Monoclinic Cu2SeO5 from first principles

This crystal was derived from Cu2SO5 (C2/m) by replacing S by Se.

How was it computed?
PBE: plane-wave DFT (Quantum ESPRESSO), gave the structure
MACE-MPA-0: machine-learned potential, relaxed for itself

Computing times, on virtual CPUs of a shared server
Method | k-points | One run
PBE (Quantum ESPRESSO) | 7×7×5 | 10 min on 16 CPUs
MACE-MPA-0 | n/a | under 1 s on 1 CPU
One run is the wall time to compute the 16-atom cell from scratch, at fixed geometry with those k-points, plus any analysis of its bands, orbitals and charges, which differs between methods.

PBE often misses the gap of magnetic compounds like this one. The spins were started parallel, and another order may lie lower.

What does the calculation predict?
Formation energy (eV/atom): PBE gives −0.539, MACE-MPA-0 gives −0.712
Spin moment per atom (μB): PBE gives 0.03
Volume per atom (Å³): PBE gives 13.38, MACE-MPA-0 gives 13.38
Bulk modulus (GPa): MACE-MPA-0 gives 61

It has no band gap in PBE.

What is known of its stability?
At 0 K, MACE-MPA-0 finds a vibration that is very soft or unstable.

Where are the atoms?
data_Cu2SeO5
_symmetry_space_group_name_H-M 'C2/m'
_symmetry_Int_Tables_number 12
_cell_length_a 9.633
_cell_length_b 6.55
_cell_length_c 8.101
_cell_angle_alpha 90
_cell_angle_beta 123.11
_cell_angle_gamma 90
loop_
_atom_site_label
_atom_site_fract_x
_atom_site_fract_y
_atom_site_fract_z
O1 0.4752 0.2132 0.2399
O2 0.1544 0 0.0222
O3 0.7108 0 0.2177
O4 0.2961 0 0.4389
Se1 0.5991 0 0.315
Cu1 0.0735 0 0.208
Cu2 0.25 0.25 0

Se has 4 O at 1.64 to 1.72 Å.